Relaxed structures: Ca2RhF8

Films of Ca2RhF8 with (001) faces were cut to different thicknesses. Each has the bulk's composition, and bare surfaces. Indices refer to the conventional cell of the ordered crystal (C2/m). The in-plane lattice was held at the bulk's, and all atoms relaxed.

Ca2RhF8 (C2/m), spin-polarized, relaxed in r2SCAN+D3(BJ):
{"group": "C2/m", "cell": {"a": 9.544, "b": 7.235, "c": 4.489, "beta": 109.64}, "sites": [["Ca", "4i", 0.157, 0.5, 0.3596], ["F", "4i", 0.0908, 0.5, 0.8089], ["F", "4i", 0.1208, 0, 0.7475], ["F", "8j", 0.1349, 0.1821, 0.2609], ["Rh", "2a", 0, 0, 0]]}

The (001) surface of Ca2RhF8 (C2/m), 4.2 Å film, spin-polarized, relaxed in HSE06:
11
Lattice="6.0383 -0.0033 0 -1.6162 5.818 0 0 0 16.0309" pbc="T T F"
F 5.621 0.314 6.439
F 1.299 3.601 6.721
F 3.004 0.688 7.404
F 4.561 2.736 7.404
Ca -0.278 4.8 7.544
Rh 4.814 0.928 8.015
Ca 2.252 2.876 8.487
F 0.586 1.17 8.627
F 3.451 4.937 8.627
F 0.676 4.075 9.31
F 4.007 1.541 9.592

The (001) surface of Ca2RhF8 (C2/m), 4.2 Å film, spin-polarized, relaxed in PBEsol:
11
Lattice="5.9965 0 0 -1.6019 5.7786 0 0 0 16.0309" pbc="T T F"
F 5.599 0.303 6.43
F 1.281 3.586 6.72
F 2.963 0.694 7.393
F 4.517 2.738 7.393
Ca -0.277 4.771 7.569
Rh 4.782 0.924 8.015
Ca 2.241 2.856 8.462
F 0.604 1.154 8.638
F 3.444 4.888 8.638
F 0.684 4.04 9.311
F 3.964 1.545 9.601

The (001) surface of Ca2RhF8 (C2/m), 4.2 Å film, spin-polarized, relaxed in r2SCAN:
11
Lattice="6.0095 -0.0068 0 -1.6119 5.7893 0 0 0 16.0309" pbc="T T F"
F 5.596 0.308 6.42
F 1.297 3.577 6.724
F 2.966 0.69 7.402
F 4.525 2.74 7.402
Ca -0.286 4.781 7.539
Rh 4.791 0.92 8.015
Ca 2.246 2.855 8.492
F 0.606 1.157 8.629
F 3.444 4.889 8.629
F 0.663 4.059 9.307
F 3.986 1.532 9.61

The (001) surface of Ca2RhF8 (C2/m), 4.2 Å film, spin-polarized, relaxed in r2SCAN+D3(BJ):
11
Lattice="5.9877 -0.0091 0 -1.6082 5.7676 0 0 0 16.0309" pbc="T T F"
F 5.576 0.304 6.419
F 1.298 3.557 6.724
F 2.952 0.687 7.396
F 4.506 2.731 7.396
Ca -0.286 4.762 7.529
Rh 4.773 0.915 8.015
Ca 2.236 2.844 8.501
F 0.607 1.151 8.635
F 3.432 4.866 8.635
F 0.652 4.049 9.307
F 3.97 1.525 9.612

The (001) surface of Ca2RhF8 (C2/m), 8.5 Å film, spin-polarized, relaxed in r2SCAN+D3(BJ):
22
Lattice="5.9877 -0.0091 0 -1.6082 5.7676 0 0 0 20.2667" pbc="T T F"
F 3.346 0.322 6.736
F 4.963 2.449 6.736
F -1.596 5.758 6.666
Ca 0.199 4.394 6.819
F 1.816 3.164 7.327
Rh 4.807 0.889 7.848
F 0.017 4.531 8.936
F 0.298 1.399 9.022
F 3.617 1.794 8.973
F 3.111 5.097 9.022
Ca 1.812 3.167 9.524
Ca -1.076 5.363 10.743
F 2.046 1.363 11.245
F 3.612 3.423 11.245
F 4.714 0.959 11.294
F 0.718 3.998 11.33
Rh 3.524 1.864 12.418
F -1.08 5.366 12.939
Ca 0.537 4.136 13.448
F 3.368 0.304 13.53
F 4.986 2.431 13.53
F 2.332 2.771 13.601

The (001) surface of Ca2RhF8 (C2/m), 12.7 Å film, spin-polarized, relaxed in HSE06:
33
Lattice="6.0383 -0.0033 0 -1.6162 5.818 0 0 0 24.5025" pbc="T T F"
F 6.033 0.001 6.627
F 3.385 0.321 6.684
F 5.017 2.467 6.684
Ca 0.17 4.459 6.806
F 1.78 3.235 7.318
Rh 4.835 0.912 7.785
F 0.264 1.425 8.947
F 3.633 1.826 8.864
F 3.119 5.18 8.947
F 0.013 4.579 8.952
Ca 1.789 3.229 9.503
Ca -1.032 5.374 10.771
F 2.11 1.348 11.128
F 3.687 3.421 11.128
F 4.791 0.945 11.169
F 0.69 4.064 11.448
Rh 3.59 1.858 12.251
F -1.164 5.474 13.054
F 2.389 2.772 13.334
F 3.494 0.296 13.374
F 5.07 2.369 13.374
Ca 0.559 4.164 13.731
Ca 5.392 0.488 15
F 3.548 1.89 15.638
F 0.879 2.295 15.555
F 2.445 4.355 15.555
F -0.487 4.959 15.55
Rh 2.346 2.805 16.717
F 5.4 0.482 17.185
Ca -0.644 5.079 17.697
F 2.164 1.25 17.819
F 3.796 3.396 17.819
F 1.148 3.716 17.875

The (001) surface of Ca2RhF8 (C2/m), 12.7 Å film, spin-polarized, relaxed in PBEsol:
33
Lattice="5.9965 0 0 -1.6019 5.7786 0 0 0 24.5025" pbc="T T F"
F -1.583 5.764 6.63
F 3.36 0.311 6.7
F 4.993 2.458 6.7
Ca 0.201 4.407 6.855
F 1.8 3.191 7.379
Rh 4.821 0.894 7.808
F 3.627 1.802 8.917
F 0.297 1.4 8.969
F 0.028 4.539 8.977
F 3.125 5.119 8.969
Ca 1.782 3.205 9.563
Ca -1.023 5.339 10.786
F 4.776 0.928 11.146
F 2.076 1.343 11.11
F 3.655 3.419 11.11
F 0.688 4.037 11.458
Rh 3.567 1.848 12.251
F -1.153 5.437 13.045
F 3.478 0.277 13.393
F 5.057 2.353 13.393
F 2.357 2.768 13.356
Ca 0.558 4.136 13.717
Ca 5.351 0.491 14.94
F 0.84 2.296 15.534
F 2.406 4.356 15.534
F -0.493 4.935 15.526
F 3.506 1.894 15.586
Rh 2.313 2.802 16.694
F 5.333 0.504 17.123
Ca -0.667 5.067 17.647
F 2.14 1.238 17.802
F 3.773 3.385 17.802
F 1.118 3.71 17.872

The (001) surface of Ca2RhF8 (C2/m), 12.7 Å film, spin-polarized, relaxed in r2SCAN:
33
Lattice="6.0095 -0.0068 0 -1.6119 5.7893 0 0 0 24.5025" pbc="T T F"
F -1.6 5.78 6.65
F 3.363 0.314 6.71
F 4.993 2.458 6.71
Ca 0.193 4.416 6.823
F 1.803 3.192 7.354
Rh 4.822 0.896 7.823
F 3.616 1.814 8.913
F 0.293 1.407 8.986
F 0.018 4.55 8.958
F 3.12 5.124 8.986
Ca 1.782 3.208 9.551
Ca -1.034 5.35 10.772
F 4.775 0.932 11.14
F 2.073 1.342 11.123
F 3.658 3.427 11.123
F 0.688 4.04 11.455
Rh 3.572 1.847 12.251
F -1.165 5.449 13.047
F 3.486 0.267 13.38
F 5.072 2.352 13.38
F 2.37 2.761 13.363
Ca 0.557 4.14 13.731
Ca 5.363 0.485 14.952
F 0.842 2.294 15.516
F 2.412 4.359 15.516
F -0.495 4.94 15.544
F 3.529 1.88 15.589
Rh 2.322 2.797 16.68
F 5.342 0.501 17.149
Ca -0.67 5.073 17.68
F 2.151 1.235 17.793
F 3.782 3.379 17.793
F 1.123 3.71 17.853

The (001) surface of Ca2RhF8 (C2/m), 12.7 Å film, spin-polarized, relaxed in r2SCAN+D3(BJ):
33
Lattice="5.9877 -0.0091 0 -1.6082 5.7676 0 0 0 24.5025" pbc="T T F"
F 3.342 0.319 6.715
F 4.965 2.453 6.715
F -1.6 5.761 6.651
Ca 0.191 4.399 6.829
F 1.8 3.175 7.358
Rh 4.802 0.893 7.829
F 3.6 1.807 8.925
F 0.294 1.402 8.991
F 0.015 4.533 8.962
F 3.107 5.1 8.991
Ca 1.773 3.196 9.559
Ca -1.033 5.33 10.774
F 4.758 0.926 11.135
F 2.058 1.336 11.125
F 3.641 3.418 11.125
F 0.686 4.023 11.456
Rh 3.559 1.838 12.251
F -1.165 5.431 13.046
F 3.476 0.258 13.377
F 5.059 2.34 13.377
F 2.359 2.75 13.367
Ca 0.554 4.123 13.729
Ca 5.344 0.48 14.944
F 0.835 2.284 15.512
F 2.402 4.344 15.512
F -0.494 4.92 15.541
F 3.517 1.87 15.578
Rh 2.315 2.784 16.673
F 5.317 0.501 17.144
Ca -0.67 5.054 17.674
F 2.153 1.224 17.787
F 3.775 3.357 17.787
F 1.121 3.692 17.851
